Relaxed structures: CdSn2ZnO4

In CdSn2ZnO4, every Cd atom was replaced by Mg or Cu. Each began in the structure of CdSn2ZnO4, and the atoms and the lattice relaxed within its symmetry.

CdSn2ZnO4 (P4mm), unstable to distortion according to a learned potential, relaxed in PBE+D3(BJ) (VASP):
{"group": "P4mm", "cell": {"a": 3.929, "c": 8.805}, "sites": [["Cd", "1a", 0, 0, 0.614], ["O", "2c", 0, 0.5, 0.0149], ["O", "2c", 0, 0.5, 0.4987], ["Sn", "1b", 0.5, 0.5, 0.3815], ["Sn", "1b", 0.5, 0.5, 0.8947], ["Zn", "1a", 0, 0, 0.0825]]}

MgSn2ZnO4 (P4mm), unstable to distortion according to a learned potential, relaxed in PBE+D3(BJ) (VASP):
{"group": "P4mm", "cell": {"a": 3.877, "c": 9.007}, "sites": [["Mg", "1a", 0, 0, 0.5679], ["O", "2c", 0, 0.5, 0.0173], ["O", "2c", 0, 0.5, 0.514], ["Sn", "1b", 0.5, 0.5, 0.3921], ["Sn", "1b", 0.5, 0.5, 0.895], ["Zn", "1a", 0, 0, 0.0823]]}

CuSn2ZnO4 (P4mm), unstable to distortion according to a learned potential, relaxed in PBE+D3(BJ) (VASP):
{"group": "P4mm", "cell": {"a": 3.877, "c": 8.469}, "sites": [["Cu", "1a", 0, 0, 0.5659], ["O", "2c", 0, 0.5, 0.0161], ["O", "2c", 0, 0.5, 0.5248], ["Sn", "1b", 0.5, 0.5, 0.3896], ["Sn", "1b", 0.5, 0.5, 0.8828], ["Zn", "1a", 0, 0, 0.0799]]}

MgSn2ZnO4 (P4mm), held on the lattice of CdSn2ZnO4, relaxed in PBE+D3(BJ) (VASP):
{"group": "P4mm", "cell": {"a": 3.928, "c": 8.804}, "sites": [["Mg", "1a", 0, 0, 0.5668], ["O", "2c", 0, 0.5, 0.0172], ["O", "2c", 0, 0.5, 0.5168], ["Sn", "1b", 0.5, 0.5, 0.3935], ["Sn", "1b", 0.5, 0.5, 0.8936], ["Zn", "1a", 0, 0, 0.078]]}
